Relaxed structures: ErAl2

In ErAl2, every Er atom was replaced by Sr or Y. Each began in the structure of ErAl2, and the atoms and the lattice relaxed within its symmetry.

ErAl2 (Fd-3m), spin-polarized, relaxed in PBE (our DFT code):
{"group": "Fd-3m", "origin": 2, "cell": {"a": 7.878}, "sites": [["Al", "16d", 0, 0, 0.5], ["Er", "8a", 0.125, 0.125, 0.125]]}

ErAl2 (Fd-3m), spin-polarized, relaxed in PBE+U (VASP) (doubtful):
{"group": "Fd-3m", "origin": 2, "cell": {"a": 7.823}, "sites": [["Al", "16d", 0, 0, 0.5], ["Er", "8a", 0.125, 0.125, 0.125]]}

ErAl2 (Fd-3m), spin-polarized, relaxed in r2SCAN (our DFT code):
{"group": "Fd-3m", "origin": 2, "cell": {"a": 7.783}, "sites": [["Al", "16d", 0, 0, 0.5], ["Er", "8a", 0.125, 0.125, 0.125]]}

SrAl2 (Fd-3m), relaxed in PBE (our DFT code):
{"group": "Fd-3m", "origin": 2, "cell": {"a": 8.289}, "sites": [["Al", "16d", 0, 0, 0.5], ["Sr", "8a", 0.125, 0.125, 0.125]]}

YAl2 (Fd-3m), relaxed in PBE+U (VASP):
{"group": "Fd-3m", "origin": 2, "cell": {"a": 7.874}, "sites": [["Al", "16d", 0, 0, 0.5], ["Y", "8a", 0.125, 0.125, 0.125]]}
